Relaxed structures: In2PAs

One point defect at a time was put into In2PAs: P vacancy (site 2 of 2); As vacancy (site 1 of 2); As-on-In antisite (next to 1 As and 3 P). The perfect cell has 32 atoms. Its lattice was held, and the atoms relaxed.

In2PAs (R3m), relaxed in PBE (VASP):
{"group": "R3m", "cell": {"a": 4.296, "c": 42.077}, "sites": [["As", "3a", 0, 0, 0.0013], ["As", "3a", 0, 0, 0.249], ["In", "3a", 0, 0, 0.0649], ["In", "3a", 0, 0, 0.3125], ["In", "3a", 0, 0, 0.56], ["In", "3a", 0, 0, 0.8125], ["P", "3a", 0, 0, 0.4987], ["P", "3a", 0, 0, 0.751]]}

A neutral P vacancy (site 2 of 2) in In2PAs (R3m), 32-atom cell, relaxed in PBE (VASP):
{"group": "R3m", "cell": {"a": 8.591, "c": 42.077}, "sites": [["As", "3a", 0, 0, 0.7518], ["As", "3a", 0, 0, 0.9987], ["As", "9b", 0, 0.5, 0.751], ["As", "9b", 0.0022, 0.5011, 0.9974], ["In", "3a", 0, 0, 0.1962], ["In", "3a", 0, 0, 0.44], ["In", "3a", 0, 0, 0.687], ["In", "3a", 0, 0, 0.9352], ["In", "9b", 0.0005, 0.5002, 0.9333], ["In", "9b", 0.167, 0.3339, 0.0207], ["In", "9b", 0.1679, 0.3357, 0.774], ["In", "9b", 0.1682, 0.3363, 0.5199], ["P", "3a", 0, 0, 0.5013], ["P", "9b", 0.1675, 0.335, 0.5815], ["P", "9b", 0.1703, 0.3406, 0.8358]]}

A neutral As vacancy (site 1 of 2) in In2PAs (R3m), 32-atom cell, relaxed in PBE (VASP):
{"group": "R3m", "cell": {"a": 8.591, "c": 42.077}, "sites": [["As", "3a", 0, 0, 0.7508], ["As", "9b", 0.0023, 0.5011, 0.9989], ["As", "9b", 0.0031, 0.5015, 0.75], ["In", "3a", 0, 0, 0.1877], ["In", "3a", 0, 0, 0.4387], ["In", "3a", 0, 0, 0.687], ["In", "3a", 0, 0, 0.9381], ["In", "9b", 0.0002, 0.5001, 0.4399], ["In", "9b", 0.02, 0.51, 0.6859], ["In", "9b", 0.1667, 0.3334, 0.2688], ["In", "9b", 0.1673, 0.3346, 0.5212], ["P", "3a", 0, 0, 0.2491], ["P", "3a", 0, 0, 0.5015], ["P", "9b", 0, 0.5, 0.5015], ["P", "9b", 0.1674, 0.3349, 0.5833]]}

A neutral As-on-In antisite (next to 1 As and 3 P) in In2PAs (R3m), 32-atom cell, relaxed in PBE (VASP):
{"group": "R3m", "cell": {"a": 8.591, "c": 42.077}, "sites": [["As", "3a", 0, 0, 0.2513], ["As", "3a", 0, 0, 0.4343], ["As", "3a", 0, 0, 0.4968], ["As", "9b", 0.001, 0.5005, 0.2508], ["As", "9b", 0.1672, 0.3344, 0.8321], ["In", "3a", 0, 0, 0.188], ["In", "3a", 0, 0, 0.6876], ["In", "3a", 0, 0, 0.9397], ["In", "9b", 0.0001, 0.5001, 0.4352], ["In", "9b", 0.1667, 0.3334, 0.5205], ["In", "9b", 0.1668, 0.3336, 0.0211], ["In", "9b", 0.1669, 0.3337, 0.2734], ["P", "3a", 0, 0, 0.0014], ["P", "3a", 0, 0, 0.7491], ["P", "9b", 0.1667, 0.3334, 0.3348], ["P", "9b", 0.1672, 0.3343, 0.0828]]}
